Yb2Sb4O8BrCl (I4/mmm)

Yb2Sb4O8BrCl was modelled from YbBi2O4Br (P4/mmm) by replacing Bi by Sb, then replacing 50% of the Br by Cl in an ordered pattern.

How was it computed?
Structure relaxed by r2SCAN in the program VASP. Also run on that structure: the hybrid HSE06 (VASP). Relaxed separately: the machine-learned potential SevenNet-0.

Computing times, on virtual CPUs of a shared Intel Xeon server
Method | k-points | One run
r2SCAN (VASP) | 6×6×6 | 2.4 min on 6 CPUs
rSCAN (VASP) | 6×6×6 | 4 min on 4 CPUs
HSE06 (VASP) | 6×6×6 | 68 min on 16 CPUs
SevenNet-0 | n/a | under 1 s on 1 CPU
One run is the wall time to compute the 16-atom cell from scratch, at fixed geometry with those k-points, plus any analysis of its bands, orbitals and charges, which differs between methods. HSE06 (VASP) takes its exact exchange from every second k-point along each axis.

The formation energy's elemental references include the Br2 molecule. r2SCAN: The 4f electrons are frozen in the core as in Yb2+, so there are no 4f levels or moments. HSE06: The 4f electrons are frozen in the core as in Yb2+, so there are no 4f levels or moments. r2SCAN (VASP): With the Yb_2 pseudopotential, volumes can be far from those in all-electron runs with the same functional: YbO's is 5% smaller and YbF2's over 10% smaller, while YbS's is 4% larger. HSE06 tends to make a metal's bands too wide and its moments too large, so a GGA is often nearer to measurement. The density of states is a broadened average over interpolated bands, and can be 20% or more from the value at the Fermi level itself.

What does the calculation predict?
Property | r2SCAN | HSE06 | SevenNet-0
Formation energy (eV/atom) | −1.986 | n/a | −1.807
Volume per atom (Å³) | 15.48 | n/a | 15.84
Density of states within 0.4 eV of E_F (states/eV per atom) | 0.28 | 0.23 | n/a

It has no band gap in r2SCAN, and the states at the Fermi level are mainly O p and Sb s. It has none in HSE06 either.

What is known of its stability?
At 0 K, SevenNet-0 finds it unstable, with imaginary vibration at the zone centre (down to 36i cm⁻¹).

Where are the atoms?
The crystal is tetragonal (I4/mmm). Its primitive cell in fractional coordinates:
a, b, c = 5.25, 5.25, 9.725 Å; α, β, γ = 105.66°, 105.66°, 90°
O 0.33 0.83 0.16
O 0.83 0.33 0.16
O 0.67 0.17 0.84
O 0.17 0.67 0.84
O 0.83 0.83 0.16
O 0.33 0.33 0.16
O 0.17 0.17 0.84
O 0.67 0.67 0.84
Cl 0.25 0.25 0.5
Br 0.75 0.75 0.5
Yb 0 0 0
Yb 0.5 0.5 0
Sb 0.1317 0.6317 0.2633
Sb 0.6317 0.1317 0.2633
Sb 0.3683 0.8683 0.7367
Sb 0.8683 0.3683 0.7367